Relaxed structures: Sr2ScZrO6

In Sr2ScZrO6, one O atom in 18 (3-fold site) was replaced by N or F. All runs used one cell of 30 atoms, in which the atoms and the lattice relaxed.

Sr2ScZrO6 (C2/m), relaxed in r2SCAN:
{"group": "C2/m", "cell": {"a": 10.037, "b": 5.795, "c": 5.83, "beta": 125.4}, "sites": [["O", "4i", 0.2495, 0.5, 0.6729], ["O", "8j", 0.0415, 0.2501, 0.7912], ["Sc", "2a", 0, 0, 0], ["Sr", "4i", 0.2496, 0.5, 0.241], ["Zr", "2d", 0, 0.5, 0.5]]}

Sr2ScZrO6 (C2/m), relaxed in PBEsol:
{"group": "C2/m", "cell": {"a": 9.978, "b": 5.758, "c": 5.798, "beta": 125.41}, "sites": [["O", "4i", 0.2496, 0.5, 0.669], ["O", "8j", 0.0442, 0.25, 0.7939], ["Sc", "2a", 0, 0, 0], ["Sr", "4i", 0.2495, 0.5, 0.2395], ["Zr", "2d", 0, 0.5, 0.5]]}

Sr2ScZrO6 (C2/m), relaxed in HSE06:
{"group": "C2/m", "cell": {"a": 10.028, "b": 5.8, "c": 5.812, "beta": 125.33}, "sites": [["O", "4i", 0.2491, 0.5, 0.6756], ["O", "8j", 0.0391, 0.2504, 0.7885], ["Sc", "2a", 0, 0, 0], ["Sr", "4i", 0.2498, 0.5, 0.2425], ["Zr", "2d", 0, 0.5, 0.5]]}

Sr2ScZrO6 (C2/m), relaxed in HSE12s:
{"group": "C2/m", "cell": {"a": 9.992, "b": 5.78, "c": 5.792, "beta": 125.33}, "sites": [["O", "4i", 0.2491, 0.5, 0.6758], ["O", "8j", 0.039, 0.2504, 0.7884], ["Sc", "2a", 0, 0, 0], ["Sr", "4i", 0.2498, 0.5, 0.2426], ["Zr", "2d", 0, 0.5, 0.5]]}

N substituting for O (3-fold site) in Sr2ScZrO6 (C2/m), 1 in 18, relaxed in r2SCAN:
30
Lattice="-3.3614 0 4.7501 6.6815 0 4.7757 -5.0214 8.7177 -0.0128" pbc="T T T"
O -1.067 1.437 1.026
O -1.147 4.363 1.02
Sr -3.333 5.745 1.143
N 1.548 0 1.33
Zr -1.666 2.912 2.398
O 0.24 2.959 3.206
O -4.781 5.759 3.193
Sr -0.036 5.71 3.631
Sr -0.05 0 3.653
O -2.3 7.291 3.742
O -2.197 1.442 3.811
O 2.721 1.427 3.755
O -2.271 4.348 3.787
O 2.751 4.369 3.8
Sc -3.385 5.812 4.746
Sc 1.636 2.906 4.758
O 0.442 1.445 5.739
O -4.579 7.273 5.726
O 0.513 4.355 5.783
O 0.593 7.281 5.789
Sr 3.41 0 5.892
Sr -1.673 2.973 5.906
O 3.075 2.803 6.328
O -1.947 5.914 6.315
Zr 0.084 0 7.201
Zr -0.006 5.806 7.16
O 1.966 0 7.882
Sr 1.624 3.008 8.394
O -0.536 7.276 8.574
Sc 3.256 0 9.434

N substituting for O (3-fold site) in Sr2ScZrO6 (C2/m), 1 in 18, relaxed in PBEsol:
30
Lattice="-3.3431 0 4.7204 6.6421 0 4.7437 -4.9926 8.6643 -0.0116" pbc="T T T"
O -1.072 1.433 1.005
O -1.166 4.348 1.014
Sr -3.311 5.738 1.133
N 1.534 0 1.331
Zr -1.664 2.892 2.382
O 0.247 2.954 3.173
O -4.746 5.71 3.162
Sr -0.05 0 3.63
Sr -0.045 5.661 3.614
O 2.721 1.426 3.729
O -2.272 7.238 3.718
O -2.163 1.427 3.799
O -2.253 4.31 3.788
O 2.739 4.354 3.8
Sc 1.627 2.889 4.732
Sc -3.365 5.775 4.721
O 0.436 1.433 5.684
O 0.483 4.316 5.747
O -4.557 7.231 5.672
O 0.578 7.231 5.737
Sr 3.394 0 5.837
Sr -1.662 2.926 5.865
O 3.042 2.775 6.305
O -1.951 5.89 6.293
Zr 0.087 0 7.145
Zr -0.014 5.772 7.114
O 1.969 0 7.814
Sr 1.605 3.003 8.346
O -0.514 7.237 8.531
Sc 3.238 0 9.371

F substituting for O (3-fold site) in Sr2ScZrO6 (C2/m), 1 in 18, relaxed in r2SCAN:
30
Lattice="-3.3667 0 4.7418 6.6931 0 4.7681 -5.0299 8.6698 -0.0132" pbc="T T T"
O -1.097 1.436 0.98
O -1.114 4.342 1.016
Sr -3.33 5.717 1.144
F 1.369 0 1.598
Zr -1.691 2.862 2.378
O 0.239 2.936 3.2
O -4.791 5.734 3.187
Sr -0.045 0 3.646
Sr -0.038 5.69 3.613
O 2.768 1.426 3.735
O -2.262 7.244 3.722
O -2.185 1.433 3.808
O -2.277 4.328 3.753
O 2.753 4.341 3.766
Sc 1.654 2.865 4.763
Sc -3.376 5.804 4.75
O 0.454 1.431 5.71
O -4.576 7.238 5.697
O 0.566 7.234 5.735
O 0.549 4.328 5.771
Sr 3.413 0 5.854
Sr -1.667 2.952 5.899
O 3.083 2.852 6.315
O -1.947 5.818 6.301
Zr -0.028 5.808 7.133
Zr 0.112 0 7.155
O 1.961 0 7.889
Sr 1.625 2.98 8.368
O -0.522 7.237 8.563
Sc 3.283 0 9.425

F substituting for O (3-fold site) in Sr2ScZrO6 (C2/m), 1 in 18, relaxed in PBEsol:
30
Lattice="-3.3479 0 4.7164 6.6544 0 4.7416 -5.0012 8.6187 -0.0126" pbc="T T T"
O -1.111 1.427 0.96
O -1.119 4.315 0.999
Sr -3.307 5.675 1.131
F 1.349 0 1.611
Zr -1.681 2.844 2.365
O 0.249 2.919 3.168
O -4.752 5.699 3.155
Sr -0.054 0 3.638
Sr -0.043 5.655 3.6
O 2.772 1.419 3.729
O -2.25 4.306 3.741
O -2.23 7.199 3.716
O -2.16 1.426 3.801
O 2.751 4.313 3.753
Sc 1.644 2.847 4.737
Sc -3.357 5.771 4.725
O 0.436 1.426 5.669
O 0.534 4.303 5.728
O -4.566 7.193 5.656
O 0.543 7.192 5.689
Sr 3.397 0 5.812
Sr -1.654 2.944 5.86
O 3.053 2.844 6.295
O -1.948 5.774 6.282
Zr 0.112 0 7.115
Zr -0.028 5.775 7.094
O 1.964 0 7.827
Sr 1.61 2.963 8.329
O -0.507 7.193 8.53
Sc 3.263 0 9.372

F substituting for O (3-fold site) in Sr2ScZrO6 (C2/m), 1 in 18, relaxed in HSE06:
30
Lattice="-3.3587 0 4.729 6.6992 0 4.7709 -5.0289 8.6607 -0.0209" pbc="T T T"
O -1.095 1.431 0.984
O -1.105 4.333 1.013
Sr -3.33 5.695 1.142
F 1.375 0 1.596
Zr -1.682 2.86 2.371
O 0.238 2.926 3.194
O -4.791 5.734 3.174
Sr -0.043 0 3.645
Sr -0.024 5.674 3.598
O 2.765 1.417 3.734
O -2.272 4.328 3.733
O -2.264 7.244 3.713
O -2.194 1.432 3.79
O 2.757 4.332 3.754
Sc -3.369 5.799 4.736
Sc 1.66 2.862 4.757
O 0.47 1.43 5.714
O -4.559 7.231 5.693
O 0.576 7.23 5.734
O 0.566 4.328 5.763
Sr 3.421 0 5.86
Sr -1.659 2.965 5.892
O 3.102 2.857 6.305
O -1.927 5.804 6.284
Zr 0.126 0 7.149
Zr -0.012 5.801 7.121
O 1.964 0 7.884
Sr 1.647 2.987 8.348
O -0.523 7.228 8.54
Sc 3.291 0 9.414

F substituting for O (3-fold site) in Sr2ScZrO6 (C2/m), 1 in 18, relaxed in HSE12s:
30
Lattice="-3.3478 0 4.714 6.6718 0 4.7517 -5.0098 8.6297 -0.0188" pbc="T T T"
O -1.088 1.424 0.985
O -1.099 4.315 1.009
Sr -3.318 5.672 1.141
F 1.372 0 1.585
Zr -1.676 2.851 2.363
O 0.236 2.915 3.184
O -4.774 5.714 3.166
Sr -0.04 0 3.628
Sr -0.024 5.658 3.585
O 2.748 1.41 3.718
O -2.264 4.314 3.719
O 2.746 4.315 3.738
O -2.262 7.22 3.699
O -2.187 1.427 3.778
Sc 1.651 2.852 4.74
Sc -3.359 5.777 4.721
O 0.466 1.425 5.695
O 0.563 4.315 5.742
O -4.544 7.204 5.676
O 0.574 7.206 5.718
Sr 3.404 0 5.841
Sr -1.656 2.958 5.874
O 3.088 2.844 6.281
O -1.922 5.785 6.262
Zr 0.119 0 7.121
Zr -0.014 5.779 7.096
O 1.95 0 7.86
Sr 1.638 2.972 8.318
O -0.525 7.202 8.51
Sc 3.277 0 9.384
